Tetragonal Ba2ZrTe4 from first principles

This crystal was derived from Ba2ZrS4 (I4/mmm) by replacing S by Te.

The geometry is from PBE (VASP, 520 eV cutoff) under symmetry constraints. Values from the machine-learned potential PET-OMat-S follow a separate relaxation.

Computing times, on virtual CPUs of a shared server
Method | k-points | One run
PBE (VASP) | 7×7×7 | 4.3 min on 2 CPUs
PET-OMat-S | n/a | under 1 s on 1 CPU
One run is the wall time to compute the 7-atom cell from scratch, at fixed geometry with those k-points, plus any analysis of its bands, orbitals and charges, which differs between methods.

A machine-learned potential finds that this structure, once disturbed, distorts and gains at least 23 meV per atom. The density of states is a broadened average over interpolated bands, and can be 20% or more from the value at the Fermi level itself. The orbitals' densities at the program's own Fermi level add up to more than the PBE density of states. Two such values in three are over 10% too low, and some by half.

The crystal is tetragonal (I4/mmm). Its primitive cell in extended XYZ format, in Å:
7
Lattice="0 -5.6027 0 -5.6027 0 0 2.8013 -2.8013 -8.8076" pbc="T T T"
Te 0 -2.801 0
Te -2.801 0 0
Te 0 -5.603 -2.944
Te -2.801 -2.801 -5.864
Zr 0 0 0
Ba 0 -5.603 -6.357
Ba -2.801 -2.801 -2.451

Property | PBE | PET-OMat-S
Formation energy (eV/atom) | −1.297 | −1.303
Volume per atom (Å³) | 39.50 | 39.50
Bulk modulus (GPa) | n/a | 36
Density of states at E_F (states/eV per atom) | 0.11 | n/a
Highest phonon at Γ (cm⁻¹) | n/a | 181

It has no band gap in PBE, and the states at the Fermi level are mainly Te p.

At 0 K, local-orbital WC in the program SIESTA finds a vibration that is very soft or unstable.